Computed properties of RbGeO (I4/mmm)

This crystal was derived from RbCO (I4/mmm) by replacing C by Ge.

VASP relaxed the cell in r2SCAN, with PBE PAW potentials (O, Ge_d, Rb_sv), a 520 eV cutoff, Gaussian smearing of 0.1 eV. A copy was also relaxed with PBEsol (VASP), the machine-learned potential MACE-MPA-0 and r2SCAN+rVV10 (VASP).

Computing times, on virtual CPUs of a shared Intel Xeon server
Method | k-points | One run
r2SCAN (VASP) | 9×9×9 | 4 min on 2 CPUs
PBEsol (VASP) | 9×9×9 | 3.1 min on 1 CPU
r2SCAN+rVV10 (VASP) | 9×9×9 | 2.9 min on 6 CPUs
mTASK (VASP) | 9×9×9 | 17 min on 2 CPUs
HSE06 (VASP) | 5×5×5 | 9.2 min on 16 CPUs
HSE03 (VASP) | 5×5×5 | 9.4 min on 16 CPUs
MACE-MPA-0 | n/a | under 1 s on 1 CPU
One run is the wall time to compute the 6-atom cell from scratch, at fixed geometry with those k-points, plus any analysis of its bands, orbitals and charges, which differs between methods.

An atom moved by 0.9 Å as the cell relaxed, so its bonds may not be those that it was built with. The cell's proportions changed by 51% as it relaxed. A machine-learned potential finds that this structure, once disturbed, distorts and gains at least 178 meV per atom. Optical values are for the mean permittivity over polarisations, from direct transitions, broadened by 0.1 eV or more, and lack excitons, local fields and phonons. They have a k-mesh of their own (14×14×14), which can leave them a few per cent off. Free electrons have Gaussian fillings of 0.2 eV here, and an assumed damping of 0.1 eV. In tests on known metals, the reflectance of orange or red light was typically 5 points off, but up to 30 in coloured ones such as copper and gold. A good reflector's index mostly follows from the damping, and can be several times off. In tests on known crystals, the index and extinction at 193 nm were typically 0.1 off, and at times 0.6. The density of states is a broadened average over interpolated bands, and can be 20% or more from the value at the Fermi level itself.

Property | r2SCAN | PBEsol | MACE-MPA-0 | r2SCAN+rVV10
Formation energy (eV/atom) | −0.919 | −0.883 | −0.936 | −0.945
Volume per atom (Å³) | 26.54 | 25.72 | 29.72 | 25.78
Reflectance at 589 nm (%) | 90.1 | 71.0 | n/a | n/a
Refractive index at 589 nm | 0.07 | 0.15 | n/a | n/a
Extinction coefficient at 193 nm | 1.34 | 0.96 | n/a | n/a
Density of states at E_F (states/eV per atom) | 0.18 | 0.18 | n/a | 0.17

It has no band gap in r2SCAN, and the states at the Fermi level are mainly Ge p. mTASK in the program VASP disagrees on the refractive index at 589 nm, giving 0.82.

At 0 K, MACE-MPA-0 finds it unstable, with imaginary vibration at the zone centre (down to 57i cm⁻¹).

{"space_group": "I4/mmm (No. 139)", "abc_angstrom": [4.064, 4.064, 19.287], "angles": [90, 90, 90], "sites": [["Ge", "4e", 0, 0, 0.427], ["O", "4e", 0, 0, 0.3356], ["Rb", "4e", 0, 0, 0.1843]]}